Relaxed structures: RhSbO4

One point defect at a time was put into RhSbO4: Rh vacancy; Sb vacancy; H interstitial. The perfect cell has 24 atoms. Its lattice was held, and the atoms relaxed.

RhSbO4 (I41md), relaxed in r2SCAN+D3(BJ):
{"group": "I4_1md", "cell": {"a": 6.533, "c": 6.235}, "sites": [["O", "8b", 0, 0.1921, 0.2408], ["O", "8b", 0, 0.1925, 0.7511], ["Rh", "4a", 0, 0, 0.5], ["Sb", "4a", 0, 0, 0.9927]]}

A neutral Rh vacancy in RhSbO4 (I41md), 24-atom cell, relaxed in r2SCAN:
23
Lattice="0 0 6.2453 -6.5527 0 0 0 -6.5527 0" pbc="T T T"
O 0 -5.195 0.054
Rh 0 -3.276 0.07
O 0 -1.358 0.054
Rh -3.276 -3.276 1.546
O -4.525 0 1.482
O -2.028 0 1.482
Sb 0 0 1.529
O -5.254 -3.276 1.554
O -1.299 -3.276 1.554
O 0 -5.209 2.964
O 0 -1.344 2.964
O -3.276 -4.55 3.13
Sb 0 -3.276 3.111
O -3.276 -2.003 3.13
Rh -3.276 0 3.176
O -4.528 0 4.636
O -2.025 0 4.636
O -5.287 -3.276 4.679
Sb -3.276 -3.276 4.659
O -1.266 -3.276 4.679
O -3.276 -4.516 6.21
O -3.276 -2.036 6.21
Sb -3.276 0 6.164

A neutral Rh vacancy in RhSbO4 (I41md), 24-atom cell, relaxed in PBEsol:
23
Lattice="0 0 6.2629 -6.54 0 0 0 -6.54 0" pbc="T T T"
O 0 -5.187 0.039
O 0 -1.353 0.039
Rh 0 -3.27 0.073
O -5.236 -3.27 1.547
Rh -3.27 -3.27 1.548
O -1.304 -3.27 1.547
O -4.505 0 1.504
O -2.035 0 1.504
Sb 0 0 1.528
O 0 -5.21 2.996
O 0 -1.33 2.996
O -3.27 -4.546 3.119
Sb 0 -3.27 3.121
O -3.27 -1.994 3.119
Rh -3.27 0 3.172
O -4.522 0 4.621
O -2.018 0 4.621
O -5.287 -3.27 4.717
Sb -3.27 -3.27 4.672
O -1.252 -3.27 4.717
O -3.27 -4.499 6.25
O -3.27 -2.041 6.25
Sb -3.27 0 6.171

A neutral Rh vacancy in RhSbO4 (I41md), 24-atom cell, relaxed in r2SCAN+D3(BJ):
23
Lattice="0 0 6.2351 -6.5331 0 0 0 -6.5331 0" pbc="T T T"
O 0 -5.182 0.049
O 0 -1.351 0.049
Rh 0 -3.267 0.065
O -5.239 -3.267 1.549
Rh -3.267 -3.267 1.544
O -1.294 -3.267 1.549
O -4.511 0 1.481
O -2.022 0 1.481
Sb 0 0 1.528
O 0 -5.195 2.964
O 0 -1.338 2.964
O -3.267 -4.536 3.125
Sb 0 -3.267 3.104
O -3.267 -1.997 3.125
Rh -3.267 0 3.171
O -4.519 0 4.63
O -2.014 0 4.63
O -5.271 -3.267 4.672
Sb -3.267 -3.267 4.651
O -1.262 -3.267 4.672
O -3.267 -4.504 6.201
O -3.267 -2.029 6.201
Sb -3.267 0 6.153

A neutral Sb vacancy in RhSbO4 (I41md), 24-atom cell, relaxed in r2SCAN:
23
Lattice="0 0 6.2453 -6.5527 0 0 0 -6.5527 0" pbc="T T T"
Sb -3.276 0 0.036
O -5.29 -3.276 1.527
Rh -3.276 -3.276 1.528
O -1.262 -3.276 1.527
O -4.531 0 1.564
O -2.022 0 1.564
Rh -3.276 0 3.034
O -3.276 -4.547 3.083
Sb 0 -3.276 3.112
O -3.276 -2.006 3.083
O 0 -5.231 3.26
O 0 -1.321 3.26
Sb -3.276 -3.276 4.637
O -5.243 -3.276 4.661
O -1.31 -3.276 4.661
O -4.529 0 4.696
O -2.024 0 4.696
Rh 0 0 4.717
O 0 -5.148 6.046
O 0 -1.405 6.046
O -3.276 -4.523 6.18
Rh 0 -3.276 6.23
O -3.276 -2.029 6.18

A neutral Sb vacancy in RhSbO4 (I41md), 24-atom cell, relaxed in PBEsol:
23
Lattice="0 0 6.2629 -6.54 0 0 0 -6.54 0" pbc="T T T"
Sb -3.27 0 0.055
O -5.27 -3.27 1.509
Rh -3.27 -3.27 1.529
O -1.27 -3.27 1.509
O -4.529 0 1.601
O -2.011 0 1.601
O -3.27 -4.542 3.076
Sb 0 -3.27 3.109
O -3.27 -1.998 3.076
Rh -3.27 0 3.052
O 0 -5.238 3.259
O 0 -1.302 3.259
Sb -3.27 -3.27 4.649
O -5.242 -3.27 4.684
O -1.298 -3.27 4.684
O -4.52 0 4.699
O -2.02 0 4.699
Rh 0 0 4.728
O 0 -5.143 6.058
O 0 -1.397 6.058
O -3.27 -4.505 6.221
Rh 0 -3.27 6.234
O -3.27 -2.035 6.221

A neutral Sb vacancy in RhSbO4 (I41md), 24-atom cell, relaxed in r2SCAN+D3(BJ):
23
Lattice="0 0 6.2351 -6.5331 0 0 0 -6.5331 0" pbc="T T T"
Sb -3.267 0 0.038
O -5.274 -3.267 1.525
Rh -3.267 -3.267 1.526
O -1.259 -3.267 1.525
O -4.523 0 1.561
O -2.01 0 1.561
Rh -3.267 0 3.031
O -3.267 -4.535 3.077
Sb 0 -3.267 3.107
O -3.267 -1.998 3.077
O 0 -5.217 3.25
O 0 -1.317 3.25
Sb -3.267 -3.267 4.629
O -5.227 -3.267 4.655
O -1.306 -3.267 4.655
O -4.515 0 4.687
O -2.018 0 4.687
Rh 0 0 4.709
O 0 -5.134 6.038
O 0 -1.399 6.038
O -3.267 -4.511 6.171
Rh 0 -3.267 6.223
O -3.267 -2.023 6.171

A neutral H interstitial in RhSbO4 (I41md), 24-atom cell, relaxed in r2SCAN:
25
Lattice="0 0 6.2453 -6.5527 0 0 0 -6.5527 0" pbc="T T T"
O -1.997 -6.404 1.488
O -1.311 -3.478 1.52
Rh -3.319 -3.278 1.531
O -5.334 -3.118 1.535
O -4.532 -0.142 1.476
Sb -6.543 -0.002 1.464
O -6.305 -5.266 3.029
Sb -0.086 -3.231 3.033
O -0.141 -1.239 3.026
H -4.583 -4.786 3.071
O -3.604 -4.619 3.082
O -3.076 -2.05 3.083
Rh -3.254 -0.083 3.087
O -2 -6.408 4.646
O -1.319 -3.448 4.587
O -5.329 -3.158 4.575
Rh -6.539 -0.002 4.644
Sb -3.316 -3.187 4.684
O -4.521 -0.214 4.656
Sb -3.261 -6.522 6.174
O -6.387 -5.297 6.205
O -3.448 -4.532 6.166
Rh -0.033 -3.291 6.203
O -3.131 -1.976 6.238
O -0.172 -1.269 6.203

A neutral H interstitial in RhSbO4 (I41md), 24-atom cell, relaxed in PBEsol:
25
Lattice="0 0 6.2629 -6.54 0 0 0 -6.54 0" pbc="T T T"
O -3.083 -1.989 0.031
O -1.994 -6.344 1.525
O -1.322 -3.536 1.497
Rh -3.321 -3.276 1.538
O -5.329 -3.055 1.521
O -4.504 -0.195 1.502
Sb -6.519 -0.001 1.463
Sb -0.11 -3.213 3.045
O -6.214 -5.255 3.067
H -4.647 -4.812 3.062
O -3.635 -4.623 3.061
O -2.985 -2.037 3.059
O -0.17 -1.211 3.061
Rh -3.242 -0.084 3.088
O -1.979 -6.329 4.626
O -1.309 -3.478 4.639
O -5.348 -3.112 4.615
O -4.507 -0.282 4.646
Rh -6.514 -6.535 4.652
Sb -3.322 -3.175 4.699
Sb -3.239 -6.509 6.191
O -6.315 -5.274 6.198
O -3.497 -4.516 6.219
Rh -0.039 -3.281 6.218
O -0.235 -1.268 6.19

A neutral H interstitial in RhSbO4 (I41md), 24-atom cell, relaxed in r2SCAN+D3(BJ):
25
Lattice="0 0 6.2351 -6.5331 0 0 0 -6.5331 0" pbc="T T T"
O -1.989 -6.372 1.486
O -1.308 -3.48 1.516
Rh -3.31 -3.269 1.53
O -5.319 -3.097 1.533
O -4.518 -0.151 1.474
Sb -6.523 -0.002 1.461
O -6.275 -5.249 3.024
Sb -0.089 -3.22 3.028
O -0.151 -1.234 3.022
H -4.58 -4.776 3.066
O -3.6 -4.605 3.078
O -3.053 -2.043 3.077
Rh -3.243 -0.082 3.081
O -1.993 -6.377 4.637
O -1.315 -3.45 4.582
O -5.315 -3.139 4.568
O -4.507 -0.227 4.647
Rh -6.518 -0.001 4.635
Sb -3.307 -3.177 4.676
Sb -3.25 -6.503 6.163
O -6.355 -5.28 6.193
O -3.45 -4.519 6.158
Rh -0.033 -3.281 6.192
O -3.11 -1.971 6.231
O -0.183 -1.264 6.192
